Crystal record: Mn3Ir2Al3 (P-6m2)

The starting structure is that of IrAl3 (P6_3/mmc), with half of the Al replaced by Mn in one ordered arrangement.

Method
Structure relaxed by PBE in the program VASP. Relaxed separately: the machine-learned potential SevenNet-0.

Computing times, on virtual CPUs of a shared server
Method | k-points | One run
PBE (VASP) | 10×10×5 | 4.2 min on 2 CPUs
SevenNet-0 | n/a | under 1 s on 1 CPU
One run is the wall time to compute the 8-atom cell from scratch, at fixed geometry with those k-points, plus any analysis of its bands, orbitals and charges, which differs between methods.

The density of states is a broadened average over interpolated bands, and can be 20% or more from the value at the Fermi level itself. The formation energy's elemental references include antiferromagnetic fcc Mn. Bulk Mn3Ir2Al3 was computed with parallel spins. At its relaxed geometry under PBE, one antiparallel start ends about 35 meV per magnetic atom higher, and no other order was tried.

Structure
The crystal is hexagonal (P-6m2). Its primitive cell in extended XYZ format, in Å:
8
Lattice="0 3.6805 2.1249 0 -3.6805 2.1249 7.8027 0 0" pbc="T T T"
Al 3.901 1.227 2.125
Al 6.443 -1.227 2.125
Al 1.359 -1.227 2.125
Mn 0 1.227 2.125
Mn 2.622 0 0
Mn 5.181 0 0
Ir 0 0 0
Ir 3.901 -1.227 2.125

Properties
Property | PBE | SevenNet-0
Formation energy (eV/atom) | −0.377 | −0.417
Spin moment per atom (μB) | 1.23 | n/a
Volume per atom (Å³) | 15.26 | 15.52
Bulk modulus (GPa) | n/a | 143
Density of states at E_F (states/eV per atom) | 0.60 | n/a

It has no band gap in PBE, and the states at the Fermi level are mainly Mn d and Ir d.

Stability
At 0 K, SevenNet-0 finds it unstable, with imaginary vibration at the zone centre (down to 82i cm⁻¹).